Relaxed structures: ZnSe

In ZnSe, every Se atom was replaced by O, S or Te. Each began in the structure of ZnSe, and the atoms and the lattice relaxed within its symmetry.

ZnSe (F-43m), relaxed in r2SCAN+rVV10 (VASP):
{"group": "F-43m", "cell": {"a": 5.647}, "sites": [["Se", "4d", 0.25, 0.25, 0.75], ["Zn", "4a", 0, 0, 0]]}

ZnO (F-43m), relaxed in r2SCAN+rVV10 (VASP):
{"group": "F-43m", "cell": {"a": 4.549}, "sites": [["O", "4d", 0.25, 0.25, 0.75], ["Zn", "4a", 0, 0, 0]]}

ZnS (F-43m), relaxed in PBE+D3(BJ) (Quantum ESPRESSO):
{"group": "F-43m", "cell": {"a": 5.384}, "sites": [["S", "4d", 0.25, 0.25, 0.75], ["Zn", "4a", 0, 0, 0]]}

ZnS (F-43m), relaxed in r2SCAN+rVV10 (VASP):
{"group": "F-43m", "cell": {"a": 5.37}, "sites": [["S", "4d", 0.25, 0.25, 0.75], ["Zn", "4a", 0, 0, 0]]}

ZnTe (F-43m), relaxed in PBEsol (VASP):
{"group": "F-43m", "cell": {"a": 6.072}, "sites": [["Te", "4d", 0.25, 0.25, 0.75], ["Zn", "4a", 0, 0, 0]]}

ZnTe (F-43m), relaxed in PBE+D3(BJ) (Quantum ESPRESSO):
{"group": "F-43m", "cell": {"a": 6.089}, "sites": [["Te", "4d", 0.25, 0.25, 0.75], ["Zn", "4a", 0, 0, 0]]}

ZnTe (F-43m), relaxed in r2SCAN+rVV10 (VASP):
{"group": "F-43m", "cell": {"a": 6.089}, "sites": [["Te", "4d", 0.25, 0.25, 0.75], ["Zn", "4a", 0, 0, 0]]}

ZnS (F-43m), held on the lattice of ZnSe, relaxed in PBEsol (VASP):
{"group": "F-43m", "cell": {"a": 5.641}, "sites": [["S", "4d", 0.25, 0.25, 0.75], ["Zn", "4a", 0, 0, 0]]}

ZnS (F-43m), held on the lattice of ZnSe, relaxed in PBE+D3(BJ) (Quantum ESPRESSO):
{"group": "F-43m", "cell": {"a": 5.657}, "sites": [["S", "4d", 0.25, 0.25, 0.75], ["Zn", "4a", 0, 0, 0]]}

ZnS (F-43m), held on the lattice of ZnSe, relaxed in r2SCAN+rVV10 (VASP):
{"group": "F-43m", "cell": {"a": 5.647}, "sites": [["S", "4d", 0.25, 0.25, 0.75], ["Zn", "4a", 0, 0, 0]]}

ZnS (F-43m), held on the lattice of ZnSe, relaxed in PBE (CP2K):
{"group": "F-43m", "cell": {"a": 5.745}, "sites": [["S", "4d", 0.25, 0.25, 0.75], ["Zn", "4a", 0, 0, 0]]}
